Crystal record: MgIn3Pt4Zn4 (Pmm2)

This crystal was derived from MgNiZn (Imma; itself made from MgCu2 by substitution) by replacing Ni by Pt, then replacing 75% of the Mg by In in an ordered pattern.

How was it computed?
We optimised the atoms and lattice with plane-wave PBEsol in VASP, keeping the symmetry. For comparison we relaxed it with the machine-learned potential PET-MAD-S 1.6.

Computing times, on virtual CPUs of a shared server
Method | k-points | One run
PBEsol (VASP) | 7×6×5 | 4 min on 2 CPUs
PET-MAD-S 1.6 | n/a | under 1 s on 1 CPU
One run is the wall time to compute the 12-atom cell from scratch, at fixed geometry with those k-points, plus any analysis of its bands, orbitals and charges, which differs between methods.

A machine-learned potential finds that this structure, once disturbed, distorts and gains at least 9 meV per atom. The density of states is a broadened average over interpolated bands, and can be 20% or more from the value at the Fermi level itself.

Where are the atoms?
The crystal is orthorhombic (Pmm2). Its primitive cell in JSON:
{"lattice_angstrom": [[-5.0275, 0.0, 0.0], [0.0, -5.4544, 0.0], [0.0, 0.0, 7.2091]], "species": ["Mg", "In", "In", "In", "Pt", "Pt", "Pt", "Pt", "Zn", "Zn", "Zn", "Zn"], "fractional": [[0.5, 0.75, 0.8688], [0.0, 0.25, 0.3711], [0.0, 0.75, 0.636], [0.5, 0.25, 0.1211], [0.0, 0.9984, 0.9981], [0.5, 0.501, 0.5029], [0.0, 0.5016, 0.9981], [0.5, 0.999, 0.5029], [0.7481, 0.75, 0.248], [0.2523, 0.25, 0.7524], [0.2519, 0.75, 0.248], [0.7477, 0.25, 0.7524]]}

What does the calculation predict?
Property | Method and value
Formation energy (eV/atom) | PBEsol gives −0.437, PET-MAD-S 1.6 gives −0.479
Volume per atom (Å³) | PBEsol gives 16.47, PET-MAD-S 1.6 gives 16.72
Density of states within 0.4 eV of E_F (states/eV per atom) | PBEsol gives 0.29

It has no band gap in PBEsol.

What is known of its stability?
At 0 K, PET-MAD-S 1.6 finds it unstable, with imaginary vibration at the zone centre (down to 33i cm⁻¹).